Relaxed structures: Cd3Zn2SeTe4

Films of Cd3Zn2SeTe4 with (11-20) faces were cut to different thicknesses. Each has the bulk's composition, and bare surfaces. Indices refer to the conventional cell of the ordered crystal (R3m). The in-plane lattice was held at the bulk's, and all atoms relaxed.

Cd3Zn2SeTe4 (R3m), relaxed in HSE06:
{"group": "R3m", "cell": {"a": 4.46, "c": 54.826}, "sites": [["Cd", "3a", 0, 0, 0.198], ["Cd", "3a", 0, 0, 0.8013], ["Cd", "3a", 0, 0, 0.9995], ["Se", "3a", 0, 0, 0.1496], ["Te", "3a", 0, 0, 0.3526], ["Te", "3a", 0, 0, 0.551], ["Te", "3a", 0, 0, 0.7495], ["Te", "3a", 0, 0, 0.9479], ["Zn", "3a", 0, 0, 0.4011], ["Zn", "3a", 0, 0, 0.5995]]}

The (11-20) surface of Cd3Zn2SeTe4 (R3m), 4.4 Å film, relaxed in HSE06:
20
Lattice="18.4649 0.0013 0 -1.0773 7.6477 0 0 0 15.2037" pbc="T T F"
Te 12.187 0.212 6.128
Te 0.257 6.391 6.134
Te 15.255 3.237 6.349
Te 4.416 1.767 6.363
Se 7.825 4.758 6.401
Zn 14.461 0.893 7.215
Zn 2.534 7.071 7.212
Cd 6.94 2.478 7.307
Cd 17.773 4.03 7.265
Cd 10.176 5.496 7.261
Cd 18.312 0.206 7.939
Cd 10.714 1.673 7.943
Cd 6.402 6.302 7.896
Zn 3.073 3.247 7.992
Zn 13.922 4.717 7.989
Se 8.364 0.934 8.802
Te 3.877 5.591 8.84
Te 14.716 7.061 8.855
Te 0.795 2.567 9.07
Te 11.649 4.036 9.076

The (11-20) surface of Cd3Zn2SeTe4 (R3m), 4.4 Å film, relaxed in PBEsol:
20
Lattice="18.2427 0 0 -1.0649 7.5594 0 0 0 15.2037" pbc="T T F"
Te 12.045 0.21 6.122
Te 0.258 6.318 6.128
Te 15.067 3.195 6.348
Te 4.359 1.746 6.364
Se 7.733 4.699 6.38
Zn 14.284 0.88 7.228
Zn 2.5 6.991 7.222
Cd 6.86 2.446 7.322
Cd 17.556 3.988 7.281
Cd 10.054 5.434 7.273
Cd 18.089 0.208 7.923
Cd 10.586 1.654 7.93
Cd 6.327 6.226 7.882
Zn 3.033 3.211 7.981
Zn 13.751 4.66 7.976
Se 8.265 0.919 8.824
Te 3.827 5.526 8.84
Te 14.535 6.974 8.856
Te 0.79 2.539 9.075
Te 11.513 3.989 9.081

The (11-20) surface of Cd3Zn2SeTe4 (R3m), 4.4 Å film, relaxed in r2SCAN:
20
Lattice="18.4284 0.0042 0 -1.074 7.6239 0 0 0 15.2037" pbc="T T F"
Te 12.174 0.215 6.114
Te 0.267 6.368 6.122
Te 4.399 1.761 6.377
Te 15.219 3.229 6.363
Se 7.822 4.732 6.394
Zn 14.425 0.895 7.217
Zn 2.521 7.051 7.213
Cd 6.925 2.467 7.327
Cd 17.736 4.028 7.285
Cd 10.16 5.489 7.276
Cd 18.273 0.216 7.919
Cd 10.697 1.677 7.928
Cd 6.388 6.279 7.877
Zn 3.058 3.239 7.991
Zn 13.888 4.707 7.987
Se 8.359 0.92 8.809
Te 3.862 5.573 8.827
Te 14.682 7.041 8.841
Te 0.804 2.556 9.082
Te 11.637 4.026 9.089

The (11-20) surface of Cd3Zn2SeTe4 (R3m), 6.6 Å film, relaxed in HSE06:
30
Lattice="18.4649 0.0013 0 -1.0773 7.6477 0 0 0 17.4075" pbc="T T F"
Te 12.028 0.417 6.191
Te 0.128 6.567 6.195
Te 4.339 1.863 6.396
Te 15.099 3.386 6.382
Se 7.618 4.921 6.416
Cd 10.096 5.523 6.845
Cd 17.755 4.018 6.852
Zn 14.447 0.933 6.987
Cd 6.982 2.468 6.982
Zn 2.549 7.074 6.987
Se 8.333 0.987 8.704
Cd 11.022 1.301 8.704
Te 0.789 2.574 8.704
Zn 3.461 2.874 8.704
Te 11.586 4.082 8.704
Zn 14.255 4.393 8.704
Te 3.867 5.581 8.704
Cd 6.72 5.969 8.704
Te 14.704 7.094 8.704
Cd -0.891 7.451 8.704
Zn 14.447 0.933 10.42
Cd 6.982 2.468 10.426
Zn 2.549 7.074 10.42
Cd 17.755 4.018 10.555
Cd 10.096 5.523 10.562
Te 4.339 1.863 11.012
Te 15.099 3.386 11.025
Se 7.618 4.921 10.992
Te 12.028 0.417 11.216
Te 0.128 6.567 11.212

The (11-20) surface of Cd3Zn2SeTe4 (R3m), 6.6 Å film, relaxed in PBEsol:
30
Lattice="18.2427 0 0 -1.0649 7.5594 0 0 0 17.4075" pbc="T T F"
Te 11.892 0.421 6.199
Te 0.127 6.504 6.204
Te 4.277 1.841 6.414
Te 14.901 3.349 6.4
Se 7.509 4.872 6.412
Cd 17.527 3.989 6.91
Cd 9.96 5.475 6.899
Zn 14.271 0.926 7.042
Cd 6.892 2.446 7.04
Zn 2.509 6.996 7.041
Se 8.259 0.954 8.704
Cd 10.922 1.261 8.704
Te 0.794 2.532 8.704
Zn 3.43 2.83 8.704
Te 11.457 4.023 8.704
Zn 14.091 4.333 8.704
Te 3.828 5.497 8.704
Cd 6.65 5.879 8.704
Te 14.542 6.991 8.704
Cd -0.863 7.343 8.704
Zn 14.271 0.926 10.366
Cd 6.892 2.446 10.368
Zn 2.509 6.996 10.366
Cd 17.527 3.989 10.498
Cd 9.96 5.475 10.509
Te 4.277 1.841 10.993
Te 14.901 3.349 11.008
Se 7.509 4.872 10.995
Te 11.892 0.421 11.209
Te 0.127 6.504 11.204

The (11-20) surface of Cd3Zn2SeTe4 (R3m), 6.6 Å film, relaxed in r2SCAN:
30
Lattice="18.4284 0.0042 0 -1.074 7.6239 0 0 0 17.4075" pbc="T T F"
Te 12.02 0.42 6.182
Te 0.138 6.55 6.189
Te 4.325 1.854 6.407
Te 15.061 3.378 6.393
Se 7.596 4.909 6.41
Cd 17.712 4.017 6.879
Cd 10.068 5.518 6.867
Zn 14.412 0.941 7.015
Cd 6.965 2.463 7.01
Zn 2.533 7.06 7.016
Se 8.338 0.973 8.704
Cd 11.027 1.279 8.704
Te 0.8 2.558 8.704
Zn 3.457 2.864 8.704
Te 11.57 4.066 8.704
Zn 14.225 4.383 8.704
Te 3.855 5.56 8.704
Cd 6.709 5.943 8.704
Te 14.675 7.071 8.704
Cd -0.878 7.41 8.704
Zn 14.412 0.941 10.392
Cd 6.965 2.463 10.397
Zn 2.533 7.06 10.391
Cd 17.712 4.017 10.528
Cd 10.068 5.518 10.541
Te 4.325 1.854 11.001
Te 15.061 3.378 11.015
Se 7.596 4.909 10.998
Te 12.02 0.42 11.226
Te 0.138 6.55 11.219

The (11-20) surface of Cd3Zn2SeTe4 (R3m), 8.8 Å film, relaxed in HSE06:
40
Lattice="18.4649 0.0013 0 -1.0773 7.6477 0 0 0 19.6112" pbc="T T F"
Te 12.042 0.389 6.064
Te 0.179 6.533 6.065
Te 4.317 1.881 6.393
Te 15.092 3.393 6.369
Se 7.642 4.907 6.397
Cd 10.091 5.567 6.949
Zn 14.386 0.965 7.046
Cd 17.721 4.079 6.954
Cd 6.912 2.522 7.145
Zn 2.517 7.11 7.062
Cd 10.909 1.385 8.432
Cd -0.987 7.543 8.41
Zn 3.363 2.968 8.595
Zn 14.197 4.472 8.599
Cd 6.672 6.049 8.554
Te 14.662 7.146 8.741
Se 8.274 1.033 8.805
Te 0.72 2.621 8.799
Te 11.553 4.112 8.794
Te 3.844 5.637 8.769
Te 12.091 0.288 10.817
Te 4.383 1.813 10.842
Se 7.735 4.857 10.806
Te 0.181 6.444 10.812
Te 15.2 3.322 10.87
Zn 14.736 0.648 11.012
Zn 2.824 6.792 11.017
Cd 7.211 2.225 11.058
Cd -0.449 3.719 11.201
Cd 10.371 5.209 11.18
Zn 3.055 3.286 12.55
Cd 6.373 6.346 12.466
Zn 13.848 4.789 12.565
Cd 18.259 0.255 12.657
Cd 10.629 1.743 12.662
Se 8.18 1.083 13.214
Te 3.778 5.705 13.218
Te 14.553 7.217 13.242
Te 0.717 2.71 13.546
Te 11.504 4.213 13.547

The (11-20) surface of Cd3Zn2SeTe4 (R3m), 8.8 Å film, relaxed in PBEsol:
40
Lattice="18.2427 0 0 -1.0649 7.5594 0 0 0 19.6112" pbc="T T F"
Te 11.906 0.384 6.072
Te 0.184 6.46 6.077
Te 4.252 1.864 6.429
Te 14.896 3.36 6.406
Se 7.543 4.856 6.408
Cd 17.493 4.052 7.029
Cd 9.959 5.52 7.022
Zn 14.203 0.959 7.099
Zn 2.476 7.033 7.117
Cd 6.815 2.508 7.217
Cd 10.794 1.356 8.428
Cd -0.969 7.442 8.41
Zn 3.326 2.929 8.62
Zn 14.035 4.418 8.626
Cd 6.597 5.967 8.567
Se 8.187 1.011 8.828
Te 0.717 2.581 8.827
Te 11.424 4.055 8.823
Te 3.799 5.562 8.786
Te 14.489 7.055 8.757
Te 11.957 0.275 10.788
Te 4.331 1.782 10.825
Se 7.655 4.791 10.783
Te 0.184 6.361 10.784
Te 15.021 3.276 10.854
Zn 14.567 0.639 10.985
Cd 7.129 2.187 11.044
Zn 2.793 6.709 10.991
Cd -0.437 3.663 11.202
Cd 10.261 5.136 11.183
Cd 6.283 6.288 12.394
Zn 3.008 3.253 12.495
Zn 13.671 4.739 12.512
Cd 18.026 0.273 12.583
Cd 10.492 1.74 12.589
Se 8.075 1.077 13.203
Te 3.719 5.643 13.182
Te 14.363 7.139 13.205
Te 0.716 2.68 13.534
Te 11.373 4.164 13.539

The (11-20) surface of Cd3Zn2SeTe4 (R3m), 8.8 Å film, relaxed in r2SCAN:
40
Lattice="18.4284 0.0042 0 -1.074 7.6239 0 0 0 19.6112" pbc="T T F"
Te 12.034 0.39 6.05
Te 0.194 6.511 6.053
Te 4.298 1.877 6.416
Te 15.054 3.387 6.392
Se 7.628 4.894 6.392
Cd 17.678 4.084 6.991
Cd 10.066 5.564 6.98
Zn 14.348 0.972 7.068
Zn 2.501 7.095 7.084
Cd 6.887 2.527 7.185
Cd 10.9 1.371 8.421
Cd -0.981 7.508 8.398
Zn 3.356 2.957 8.614
Zn 14.171 4.461 8.617
Cd 6.662 6.025 8.553
Te 14.63 7.124 8.738
Se 8.268 1.025 8.817
Te 0.726 2.606 8.811
Te 11.539 4.095 8.804
Te 3.834 5.617 8.765
Te 12.076 0.283 10.808
Te 4.371 1.805 10.846
Se 7.731 4.837 10.795
Te 0.189 6.418 10.8
Te 15.167 3.312 10.873
Zn 14.708 0.649 10.995
Zn 2.819 6.769 10.997
Cd 7.199 2.213 11.058
Cd -0.444 3.696 11.213
Cd 10.363 5.183 11.191
Cd 6.35 6.339 12.427
Zn 3.038 3.283 12.527
Zn 13.811 4.784 12.544
Cd 18.215 0.272 12.62
Cd 10.603 1.753 12.631
Se 8.165 1.082 13.219
Te 3.761 5.689 13.195
Te 14.517 7.199 13.219
Te 0.731 2.699 13.558
Te 11.497 4.202 13.561
